Relaxed structures: GeC

In GeC, a fraction x of the Ge atoms was replaced by Si. Every composition used one cell of 8 atoms with 4 of these sites, and the atoms and the lattice relaxed.

GeC (Fm-3m), relaxed in PBE (VASP):
{"group": "Fm-3m", "cell": {"a": 4.38}, "sites": [["C", "4b", 0, 0, 0.5], ["Ge", "4a", 0, 0, 0]]}

SiGe3C4 (Pm-3m), unstable to distortion according to a learned potential, relaxed in PBE (VASP):
{"group": "Pm-3m", "cell": {"a": 4.307}, "sites": [["C", "1b", 0.5, 0.5, 0.5], ["C", "3d", 0, 0, 0.5], ["Ge", "3c", 0, 0.5, 0.5], ["Si", "1a", 0, 0, 0]]}

SiGeC2 (P4/mmm), relaxed in PBE (VASP):
{"group": "P4/mmm", "cell": {"a": 2.996, "c": 4.237}, "sites": [["C", "1b", 0, 0, 0.5], ["C", "1c", 0.5, 0.5, 0], ["Ge", "1d", 0.5, 0.5, 0.5], ["Si", "1a", 0, 0, 0]]}

Si3GeC4 (Pm-3m), relaxed in PBE (VASP):
{"group": "Pm-3m", "cell": {"a": 4.148}, "sites": [["C", "1a", 0, 0, 0], ["C", "3c", 0, 0.5, 0.5], ["Ge", "1b", 0.5, 0.5, 0.5], ["Si", "3d", 0, 0, 0.5]]}
